Relaxed structures: CoAsTe

In CoAsTe, every Co atom was replaced by Mg, Cu or Zn. Each began in the structure of CoAsTe, and the atoms and the lattice relaxed within its symmetry.

CoAsTe (Pmn21), relaxed in SG4 (VASP):
{"group": "Pmn2_1", "cell": {"a": 3.668, "b": 4.907, "c": 5.916}, "sites": [["As", "2a", 0, 0.0249, 0.3559], ["Co", "2a", 0, 0.2316, 0], ["Te", "2a", 0, 0.4622, 0.629]]}

MgAsTe (Pmn21), unstable to distortion according to a learned potential, relaxed in PBEsol (our DFT code):
{"group": "Pmn2_1", "cell": {"a": 3.493, "b": 5.922, "c": 7.101}, "sites": [["As", "2a", 0, 0.0862, 0.3647], ["Mg", "2a", 0, 0.2196, 0.0055], ["Te", "2a", 0, 0.3991, 0.6147]]}

MgAsTe (Pmn21), unstable to distortion according to a learned potential, relaxed in SG4 (VASP) (doubtful: it relaxed to a cell whose proportions differ from the given one's by over 8%):
{"group": "Pmn2_1", "cell": {"a": 3.432, "b": 5.913, "c": 7.106}, "sites": [["As", "2a", 0, 0.0867, 0.3629], ["Mg", "2a", 0, 0.2197, 0.0054], ["Te", "2a", 0, 0.3985, 0.6166]]}

CuAsTe (Pmn21), relaxed in PBEsol (our DFT code):
{"group": "Pmn2_1", "cell": {"a": 3.881, "b": 4.988, "c": 6.371}, "sites": [["As", "2a", 0, 0.0325, 0.3641], ["Cu", "2a", 0, 0.2167, 0.999], ["Te", "2a", 0, 0.4562, 0.6219]]}

CuAsTe (Pmn21), relaxed in SG4 (VASP):
{"group": "Pmn2_1", "cell": {"a": 3.873, "b": 4.954, "c": 6.363}, "sites": [["As", "2a", 0, 0.0323, 0.3626], ["Cu", "2a", 0, 0.2166, 0.9989], ["Te", "2a", 0, 0.4566, 0.6235]]}

ZnAsTe (Pmn21), relaxed in PBEsol (our DFT code):
{"group": "Pmn2_1", "cell": {"a": 3.838, "b": 5.434, "c": 6.565}, "sites": [["As", "2a", 0, 0.0626, 0.3703], ["Te", "2a", 0, 0.4278, 0.6139], ["Zn", "2a", 0, 0.1997, 0.0007]]}

ZnAsTe (Pmn21), relaxed in SG4 (VASP):
{"group": "Pmn2_1", "cell": {"a": 3.793, "b": 5.426, "c": 6.567}, "sites": [["As", "2a", 0, 0.0633, 0.3686], ["Te", "2a", 0, 0.4271, 0.6153], ["Zn", "2a", 0, 0.2028, 0.0009]]}

ZnAsTe (Pmn21), held on the lattice of CoAsTe, relaxed in r2SCAN (our DFT code):
{"group": "Pmn2_1", "cell": {"a": 3.726, "b": 4.959, "c": 5.984}, "sites": [["As", "2a", 0, 0.0604, 0.3678], ["Te", "2a", 0, 0.4469, 0.6229], ["Zn", "2a", 0, 0.1966, 0.9942]]}

ZnAsTe (Pmn21), held on the lattice of CoAsTe, relaxed in PBEsol (our DFT code):
{"group": "Pmn2_1", "cell": {"a": 3.681, "b": 4.92, "c": 5.927}, "sites": [["As", "2a", 0, 0.062, 0.3663], ["Te", "2a", 0, 0.4533, 0.6266], ["Zn", "2a", 0, 0.1938, 0.992]]}

ZnAsTe (Pmn21), held on the lattice of CoAsTe, relaxed in SG4 (VASP):
{"group": "Pmn2_1", "cell": {"a": 3.668, "b": 4.906, "c": 5.916}, "sites": [["As", "2a", 0, 0.0641, 0.3658], ["Te", "2a", 0, 0.4565, 0.6283], ["Zn", "2a", 0, 0.1921, 0.9907]]}
